Relaxed structures: PbSnSeTe

A uniaxial stress strained PbSnSeTe along [110]. Positive strain is tensile. Indices refer to the conventional cell of the ordered crystal (P4/mmm). The atoms and the rest of the lattice relaxed, so that the only stress is the imposed one.

PbSnSeTe (P4/mmm), -1% uniaxial strain along [110], relaxed in PBEsol (VASP):
{"group": "Cmmm", "cell": {"a": 6.169, "b": 6.233, "c": 6.203}, "sites": [["Pb", "2a", 0, 0, 0], ["Se", "2d", 0, 0, 0.5], ["Sn", "2c", 0, 0.5, 0.5], ["Te", "2b", 0, 0.5, 0]]}

PbSnSeTe (P4/mmm), +1% uniaxial strain along [110], relaxed in PBEsol (VASP):
{"group": "Cmmm", "cell": {"a": 6.229, "b": 6.293, "c": 6.196}, "sites": [["Pb", "2a", 0, 0, 0], ["Se", "2d", 0, 0, 0.5], ["Sn", "2c", 0, 0.5, 0.5], ["Te", "2b", 0, 0.5, 0]]}

PbSnSeTe (P4/mmm), +2% uniaxial strain along [110], relaxed in PBEsol (VASP):
{"group": "Cmmm", "cell": {"a": 6.227, "b": 6.356, "c": 6.193}, "sites": [["Pb", "2a", 0, 0, 0], ["Se", "2d", 0, 0, 0.5], ["Sn", "2c", 0, 0.5, 0.5], ["Te", "2b", 0, 0.5, 0]]}

PbSnSeTe (P4/mmm), +2% uniaxial strain along [110], other dimensions held, relaxed in PBEsol (VASP):
{"group": "Cmmm", "cell": {"a": 6.231, "b": 6.356, "c": 6.2}, "sites": [["Pb", "2a", 0, 0, 0], ["Se", "2d", 0, 0, 0.5], ["Sn", "2c", 0, 0.5, 0.5], ["Te", "2b", 0, 0.5, 0]]}
